Relaxed structures: YScIn2N4

One point defect at a time was put into YScIn2N4: N vacancy (site 1 of 4); N vacancy (site 3 of 4); Y vacancy. The perfect cell has 32 atoms. Its lattice was held, and the atoms relaxed.

YScIn2N4 (Pmm2), relaxed in r2SCAN (VASP):
{"group": "Pmm2", "cell": {"a": 3.332, "b": 4.723, "c": 6.549}, "sites": [["In", "1a", 0, 0, 0.0014], ["In", "1d", 0.5, 0.5, 0.2571], ["N", "1b", 0, 0.5, 0.0122], ["N", "1b", 0, 0.5, 0.5011], ["N", "1c", 0.5, 0, 0.2512], ["N", "1c", 0.5, 0, 0.7308], ["Sc", "1a", 0, 0, 0.4925], ["Y", "1d", 0.5, 0.5, 0.7537]]}

A neutral N vacancy (site 1 of 4) in YScIn2N4 (Pmm2), 32-atom cell, relaxed in r2SCAN (VASP):
{"group": "Fmm2", "cell": {"a": 9.445, "b": 13.329, "c": 13.098}, "sites": [["In", "8b", 0.25, 0.25, 0.2509], ["In", "8c", 0, 0.1239, 0.3782], ["In", "8c", 0, 0.1279, 0.8812], ["In", "8d", 0.2395, 0, 0.7511], ["N", "4a", 0, 0, 0.2559], ["N", "4a", 0, 0, 0.5019], ["N", "4a", 0, 0, 0.997], ["N", "8c", 0, 0.2471, 0.7558], ["N", "8c", 0, 0.2488, 0.5008], ["N", "16e", 0.2479, 0.1273, 0.1126], ["N", "16e", 0.2493, 0.1262, 0.3766], ["Sc", "8b", 0.25, 0.25, 0.4979], ["Sc", "8d", 0.2489, 0, 0.4971], ["Y", "8c", 0, 0.1243, 0.1278], ["Y", "8c", 0, 0.1264, 0.6253]]}

A neutral N vacancy (site 1 of 4) in YScIn2N4 (Pmm2), 32-atom cell, relaxed in PBEsol (VASP):
{"group": "Fmm2", "cell": {"a": 9.389, "b": 13.278, "c": 13.006}, "sites": [["In", "8b", 0.25, 0.25, 0.2503], ["In", "8c", 0, 0.1238, 0.3786], ["In", "8c", 0, 0.1276, 0.8817], ["In", "8d", 0.2388, 0, 0.7509], ["N", "4a", 0, 0, 0.256], ["N", "4a", 0, 0, 0.503], ["N", "4a", 0, 0, 0.9984], ["N", "8c", 0, 0.2472, 0.7557], ["N", "8c", 0, 0.2488, 0.5019], ["N", "16e", 0.2479, 0.127, 0.1112], ["N", "16e", 0.2495, 0.1261, 0.3763], ["Sc", "8b", 0.25, 0.25, 0.498], ["Sc", "8d", 0.2487, 0, 0.4977], ["Y", "8c", 0, 0.1242, 0.1281], ["Y", "8c", 0, 0.1267, 0.6254]]}

A neutral N vacancy (site 3 of 4) in YScIn2N4 (Pmm2), 32-atom cell, relaxed in r2SCAN (VASP):
{"group": "Fmm2", "cell": {"a": 9.445, "b": 13.329, "c": 13.098}, "sites": [["In", "8b", 0.25, 0.25, 0.2532], ["In", "8c", 0, 0.1192, 0.8836], ["In", "8c", 0, 0.1275, 0.3776], ["In", "8d", 0.249, 0, 0.248], ["N", "4a", 0, 0, 0.2532], ["N", "4a", 0, 0, 0.4998], ["N", "4a", 0, 0, 0.7539], ["N", "8c", 0, 0.249, 0.7566], ["N", "8c", 0, 0.2496, 0.0008], ["N", "16e", 0.2481, 0.124, 0.3748], ["N", "16e", 0.2488, 0.1233, 0.1129], ["Sc", "8b", 0.25, 0.25, 0.4989], ["Sc", "8d", 0.2334, 0, 0.4925], ["Y", "8c", 0, 0.1253, 0.629], ["Y", "8c", 0, 0.129, 0.1301]]}

A neutral N vacancy (site 3 of 4) in YScIn2N4 (Pmm2), 32-atom cell, relaxed in PBEsol (VASP):
{"group": "Fmm2", "cell": {"a": 9.389, "b": 13.278, "c": 13.006}, "sites": [["In", "8b", 0.25, 0.25, 0.253], ["In", "8c", 0, 0.1189, 0.8841], ["In", "8c", 0, 0.1275, 0.3782], ["In", "8d", 0.2491, 0, 0.2473], ["N", "4a", 0, 0, 0.2536], ["N", "4a", 0, 0, 0.5007], ["N", "4a", 0, 0, 0.7538], ["N", "8c", 0, 0.2489, 0.7568], ["N", "8c", 0, 0.2492, 0.0016], ["N", "16e", 0.2485, 0.1238, 0.3747], ["N", "16e", 0.2489, 0.1235, 0.1115], ["Sc", "8b", 0.25, 0.25, 0.4998], ["Sc", "8d", 0.2331, 0, 0.4922], ["Y", "8c", 0, 0.1252, 0.6291], ["Y", "8c", 0, 0.1291, 0.1306]]}
